Relaxed structures: BaAlSiH

A uniaxial stress strained BaAlSiH along [0001]. Positive strain is tensile. Indices refer to the conventional cell of the ordered crystal (P3m1). The atoms and the rest of the lattice relaxed, so that the only stress is the imposed one.

BaAlSiH (P3m1), relaxed in revPBE+D3(BJ) (VASP):
{"group": "P3m1", "cell": {"a": 4.277, "c": 5.088}, "sites": [["Al", "1a", 0, 0, 0.4677], ["Ba", "1b", "1/3", "2/3", 0.0036], ["H", "1a", 0, 0, 0.1271], ["Si", "1c", "2/3", "1/3", 0.5445]]}

BaAlSiH (P3m1), -0.8% uniaxial strain along [0001], relaxed in PBEsol (Quantum ESPRESSO):
{"group": "P3m1", "cell": {"a": 4.306, "c": 5.041}, "sites": [["Al", "1a", 0, 0, 0.4701], ["Ba", "1b", "1/3", "2/3", 0.005], ["H", "1a", 0, 0, 0.1241], ["Si", "1c", "2/3", "1/3", 0.5437]]}

BaAlSiH (P3m1), -0.8% uniaxial strain along [0001], relaxed in revPBE+D3(BJ) (VASP):
{"group": "P3m1", "cell": {"a": 4.283, "c": 5.048}, "sites": [["Al", "1a", 0, 0, 0.4687], ["Ba", "1b", "1/3", "2/3", 0.0042], ["H", "1a", 0, 0, 0.1256], ["Si", "1c", "2/3", "1/3", 0.5444]]}

BaAlSiH (P3m1), -1.6% uniaxial strain along [0001], relaxed in PBEsol (Quantum ESPRESSO):
{"group": "P3m1", "cell": {"a": 4.312, "c": 5.0}, "sites": [["Al", "1a", 0, 0, 0.4712], ["Ba", "1b", "1/3", "2/3", 0.0056], ["H", "1a", 0, 0, 0.1226], ["Si", "1c", "2/3", "1/3", 0.5436]]}

BaAlSiH (P3m1), -1.6% uniaxial strain along [0001], relaxed in revPBE+D3(BJ) (VASP):
{"group": "P3m1", "cell": {"a": 4.288, "c": 5.007}, "sites": [["Al", "1a", 0, 0, 0.4697], ["Ba", "1b", "1/3", "2/3", 0.0049], ["H", "1a", 0, 0, 0.124], ["Si", "1c", "2/3", "1/3", 0.5443]]}

BaAlSiH (P3m1), -2.4% uniaxial strain along [0001], relaxed in PBEsol (Quantum ESPRESSO):
{"group": "P3m1", "cell": {"a": 4.318, "c": 4.96}, "sites": [["Al", "1a", 0, 0, 0.4722], ["Ba", "1b", "1/3", "2/3", 0.0062], ["H", "1a", 0, 0, 0.121], ["Si", "1c", "2/3", "1/3", 0.5435]]}

BaAlSiH (P3m1), -2.4% uniaxial strain along [0001], relaxed in revPBE+D3(BJ) (VASP):
{"group": "P3m1", "cell": {"a": 4.294, "c": 4.966}, "sites": [["Al", "1a", 0, 0, 0.4707], ["Ba", "1b", "1/3", "2/3", 0.0055], ["H", "1a", 0, 0, 0.1224], ["Si", "1c", "2/3", "1/3", 0.5443]]}

BaAlSiH (P3m1), -2.4% uniaxial strain along [0001], other dimensions held, relaxed in PBEsol (Quantum ESPRESSO):
{"group": "P3m1", "cell": {"a": 4.3, "c": 4.96}, "sites": [["Al", "1a", 0, 0, 0.4722], ["Ba", "1b", "1/3", "2/3", 0.0061], ["H", "1a", 0, 0, 0.1211], ["Si", "1c", "2/3", "1/3", 0.5435]]}

BaAlSiH (P3m1), -2.4% uniaxial strain along [0001], other dimensions held, relaxed in revPBE+D3(BJ) (VASP):
{"group": "P3m1", "cell": {"a": 4.277, "c": 4.966}, "sites": [["Al", "1a", 0, 0, 0.4706], ["Ba", "1b", "1/3", "2/3", 0.0055], ["H", "1a", 0, 0, 0.1225], ["Si", "1c", "2/3", "1/3", 0.5443]]}
